Relaxed structures: GeSiO4

In GeSiO4, every Ge atom was replaced by C, Ti, Sn or Hf. Each began in the structure of GeSiO4, and the atoms and the lattice relaxed within its symmetry.

GeSiO4 (P321), unstable to distortion according to a learned potential, relaxed in LDA (SIESTA):
{"group": "P321", "cell": {"a": 4.938, "c": 8.939}, "sites": [["Ge", "2d", "1/3", "2/3", 0.4331], ["O", "2d", "1/3", "2/3", 0.24], ["O", "3e", 0, 0.389, 0], ["O", "3f", 0, 0.6688, 0.5], ["Si", "2d", "1/3", "2/3", 0.0604]]}

CSiO4 (P321), unstable to distortion according to a learned potential, relaxed in PBEsol (GPAW):
{"group": "P321", "cell": {"a": 4.428, "c": 8.054}, "sites": [["C", "2d", "1/3", "2/3", 0.4456], ["O", "2d", "1/3", "2/3", 0.2787], ["O", "3e", 0, 0.3307, 0], ["O", "3f", 0, 0.6149, 0.5], ["Si", "2d", "1/3", "2/3", 0.0788]]}

CSiO4 (P321), unstable to distortion according to a learned potential, relaxed in LDA (SIESTA):
{"group": "P321", "cell": {"a": 4.357, "c": 8.014}, "sites": [["C", "2d", "1/3", "2/3", 0.4458], ["O", "2d", "1/3", "2/3", 0.2777], ["O", "3e", 0, 0.3267, 0], ["O", "3f", 0, 0.6228, 0.5], ["Si", "2d", "1/3", "2/3", 0.079]]}

TiSiO4 (P321), relaxed in r2SCAN (VASP):
{"group": "P321", "cell": {"a": 5.25, "c": 9.279}, "sites": [["O", "2d", "1/3", "2/3", 0.2306], ["O", "3e", 0, 0.5319, 0], ["O", "3f", 0, 0.6334, 0.5], ["Si", "2d", "1/3", "2/3", 0.0564], ["Ti", "2d", "1/3", "2/3", 0.4255]]}

TiSiO4 (P321), relaxed in LDA (SIESTA):
{"group": "P321", "cell": {"a": 5.04, "c": 9.267}, "sites": [["O", "2d", "1/3", "2/3", 0.2314], ["O", "3e", 0, 0.5954, 0], ["O", "3f", 0, 0.6544, 0.5], ["Si", "2d", "1/3", "2/3", 0.0573], ["Ti", "2d", "1/3", "2/3", 0.4247]]}

SnSiO4 (P321), unstable to distortion according to a learned potential, relaxed in LDA (SIESTA):
{"group": "P321", "cell": {"a": 5.27, "c": 9.577}, "sites": [["O", "2d", "1/3", "2/3", 0.2238], ["O", "3e", 0, 0.4922, 0], ["O", "3f", 0, 0.6898, 0.5], ["Si", "2d", "1/3", "2/3", 0.0562], ["Sn", "2d", "1/3", "2/3", 0.4242]]}

HfSiO4 (P321), relaxed in r2SCAN (VASP):
{"group": "P321", "cell": {"a": 5.309, "c": 9.83}, "sites": [["Hf", "2d", "1/3", "2/3", 0.415], ["O", "2d", "1/3", "2/3", 0.2172], ["O", "3e", 0, 0.4998, 0], ["O", "3f", 0, 0.6529, 0.5], ["Si", "2d", "1/3", "2/3", 0.0531]]}

HfSiO4 (P321), relaxed in PBEsol (GPAW):
{"group": "P321", "cell": {"a": 5.356, "c": 9.877}, "sites": [["Hf", "2d", "1/3", "2/3", 0.416], ["O", "2d", "1/3", "2/3", 0.2182], ["O", "3e", 0, 0.499, 0], ["O", "3f", 0, 0.6536, 0.5], ["Si", "2d", "1/3", "2/3", 0.0534]]}

HfSiO4 (P321), relaxed in LDA (SIESTA):
{"group": "P321", "cell": {"a": 5.287, "c": 9.745}, "sites": [["Hf", "2d", "1/3", "2/3", 0.4175], ["O", "2d", "1/3", "2/3", 0.2201], ["O", "3e", 0, 0.5044, 0], ["O", "3f", 0, 0.6576, 0.5], ["Si", "2d", "1/3", "2/3", 0.0549]]}

SnSiO4 (P321), held on the lattice of GeSiO4, relaxed in r2SCAN (VASP):
{"group": "P321", "cell": {"a": 5.105, "c": 8.888}, "sites": [["O", "2d", "1/3", "2/3", 0.2261], ["O", "3e", 0, 0.4098, 0], ["O", "3f", 0, 0.7102, 0.5], ["Si", "2d", "1/3", "2/3", 0.0503], ["Sn", "2d", "1/3", "2/3", 0.4339]]}

SnSiO4 (P321), held on the lattice of GeSiO4, relaxed in PBEsol (GPAW):
{"group": "P321", "cell": {"a": 5.104, "c": 8.977}, "sites": [["O", "2d", "1/3", "2/3", 0.2271], ["O", "3e", 0, 0.3992, 0], ["O", "3f", 0, 0.7103, 0.5], ["Si", "2d", "1/3", "2/3", 0.0509], ["Sn", "2d", "1/3", "2/3", 0.4333]]}

SnSiO4 (P321), held on the lattice of GeSiO4, relaxed in LDA (SIESTA):
{"group": "P321", "cell": {"a": 4.938, "c": 8.939}, "sites": [["O", "2d", "1/3", "2/3", 0.2217], ["O", "3e", 0, 0.3724, 0], ["O", "3f", 0, 0.7263, 0.5], ["Si", "2d", "1/3", "2/3", 0.0472], ["Sn", "2d", "1/3", "2/3", 0.4286]]}
